Relaxed structures from a DFT study of Bi on Al's site in Al2O3 (R-3c)

They can include metastable forms and reference structures, such as a clean host or a free molecule. Learned potentials proposed many of the starting structures, and made any amorphous part.

A periodic cell (Al31BiO48, charge -3, net moment 1 μB), relaxed in DD-RSH-CAM:
80
Lattice="-4.7595 -8.2436 0 -9.5189 0 0 -4.7595 -2.7479 -8.6638" pbc="T T T"
Al -9.54 -8.126 -8.475
Al -14.28 -8.279 -8.417
Al -7.211 -4.177 -8.446
Al -11.874 -4.124 -8.432
O -13.446 -9.564 -7.558
O -8.366 -9.103 -7.605
O -11.157 -8.375 -7.573
O -15.824 -8.291 -7.559
O -13.542 -6.954 -7.551
O -8.79 -6.677 -7.592
O -10.963 -5.527 -7.585
O -6.231 -5.519 -7.567
O -13.383 -4.778 -7.606
O -8.856 -4.247 -7.585
O -6.908 -2.653 -7.608
O -11.103 -2.59 -7.58
Bi -4.604 -2.761 -7.498
Al -11.923 -6.897 -6.733
Al -7.142 -6.898 -6.733
Al -9.485 -2.721 -6.727
Al -9.526 -5.493 -6.268
Al -11.865 -9.657 -6.219
Al -16.658 -9.628 -6.205
Al -14.289 -5.528 -6.196
O -14.983 -9.729 -5.367
O -12.619 -8.149 -5.372
O -7.856 -8.107 -5.371
O -15.204 -6.899 -5.366
O -10.432 -6.865 -5.423
O -12.603 -5.642 -5.378
O -7.878 -5.618 -5.413
O -10.237 -4.024 -5.405
O -8.083 -2.77 -5.373
O -10.362 -9.641 -5.234
O -5.502 -4.192 -5.231
O -12.619 -2.665 -5.154
Al -14.266 -8.258 -4.476
Al -9.53 -8.238 -4.55
Al -7.134 -4.152 -4.55
Al -11.869 -4.133 -4.536
Al -4.746 -2.755 -4.289
Al -11.902 -6.879 -4.089
Al -7.13 -6.891 -4.076
Al -9.509 -2.748 -4.076
O -8.787 -6.966 -3.251
O -11.148 -5.397 -3.254
O -6.412 -2.884 -3.25
O -6.215 -8.255 -3.22
O -10.944 -8.2 -3.235
O -13.546 -6.974 -3.25
O -6.45 -5.408 -3.205
O -8.604 -4.145 -3.247
O -3.816 -4.128 -3.244
O -11.113 -2.897 -3.174
O -8.781 -1.278 -3.233
O -4.041 -1.249 -3.236
Al -4.755 -5.497 -2.453
Al -7.117 -1.382 -2.453
Al -9.514 -5.508 -2.4
Al -2.388 -1.384 -2.435
Al -9.529 -8.262 -1.951
Al -11.908 -4.108 -1.947
Al -7.13 -4.127 -1.949
Al -14.255 -8.256 -1.637
O -12.433 -8.316 -1.247
O -12.815 -5.466 -1.158
O -7.864 -2.661 -1.152
O -7.899 -8.368 -1.15
O -10.224 -6.753 -1.095
O -5.558 -6.639 -1.135
O -8.072 -5.498 -1.093
O -10.255 -4.279 -1.092
O -5.491 -4.192 -1.082
O -3.149 -2.651 -1.078
O -10.511 -1.512 -1.115
O -5.666 -1.393 -1.081
Al -7.217 -6.885 -0.229
Al -11.861 -6.804 -0.243
Al -9.5 -2.869 -0.248
Al -4.78 -2.727 -0.23

A periodic cell (Al31BiO48, charge -4), relaxed in DD-RSH-CAM:
80
Lattice="-4.7595 -8.2436 0 -9.5189 0 0 -4.7595 -2.7479 -8.6638" pbc="T T T"
Al -11.787 -4.166 -8.493
Al -14.334 -8.229 -8.428
Al -9.55 -8.146 -8.428
Al -7.1 -4.129 -8.239
O -13.217 -4.746 -7.677
O -13.605 -9.533 -7.578
O -8.384 -9.129 -7.591
O -15.848 -8.351 -7.569
O -11.183 -8.256 -7.568
O -13.55 -6.913 -7.573
O -8.78 -6.677 -7.579
O -6.232 -5.741 -7.574
O -10.888 -5.511 -7.592
O -8.799 -4.213 -7.554
Bi -4.932 -2.992 -7.559
O -11.223 -2.655 -7.571
O -11.744 -10.593 -7.541
Al -11.94 -6.813 -6.762
Al -7.161 -6.997 -6.733
Al -9.543 -2.692 -6.727
Al -9.511 -5.494 -6.256
Al -16.767 -9.675 -6.238
Al -14.347 -5.494 -6.245
Al -11.903 -9.557 -6.149
O -15.049 -9.746 -5.376
O -12.649 -8.103 -5.375
O -7.877 -8.125 -5.362
O -15.215 -6.917 -5.354
O -10.438 -6.856 -5.4
O -12.627 -5.629 -5.399
O -7.89 -5.624 -5.383
O -10.254 -4.027 -5.426
O -8.104 -2.756 -5.376
O -10.362 -9.639 -5.24
O -12.72 -2.724 -5.244
O -5.514 -4.257 -5.11
Al -11.896 -4.129 -4.558
Al -14.296 -8.259 -4.48
Al -9.538 -8.24 -4.532
Al -7.169 -4.147 -4.534
Al -4.771 -2.778 -4.285
Al -11.92 -6.873 -4.092
Al -7.13 -6.885 -4.075
Al -9.531 -2.744 -4.089
O -11.158 -5.409 -3.27
O -8.619 -4.141 -3.262
O -11.17 -2.938 -3.27
O -6.409 -2.878 -3.251
O -8.727 -1.271 -3.343
O -10.963 -8.208 -3.216
O -6.223 -8.242 -3.224
O -13.55 -6.978 -3.223
O -8.793 -6.974 -3.242
O -6.471 -5.422 -3.159
O -3.818 -4.13 -3.225
O -4.026 -1.254 -3.228
Al -7.143 -1.384 -2.473
Al -9.532 -5.506 -2.407
Al -4.751 -5.492 -2.427
Al -2.351 -1.401 -2.401
Al -11.906 -4.109 -1.959
Al -7.102 -4.129 -1.951
Al -9.494 -8.26 -1.934
Al -14.307 -8.259 -1.618
O -10.313 -1.649 -1.447
O -12.492 -8.372 -1.153
O -12.802 -5.469 -1.157
O -7.808 -2.673 -1.191
O -7.849 -8.346 -1.126
O -10.257 -6.765 -1.114
O -5.561 -6.605 -1.108
O -8.094 -5.471 -1.105
O -10.252 -4.285 -1.119
O -5.457 -4.176 -1.081
O -3.079 -2.631 -1.068
O -5.618 -1.385 -1.07
Al -9.489 -2.819 -0.297
Al -11.896 -6.801 -0.212
Al -7.256 -6.805 -0.24
Al -4.692 -2.726 -0.229
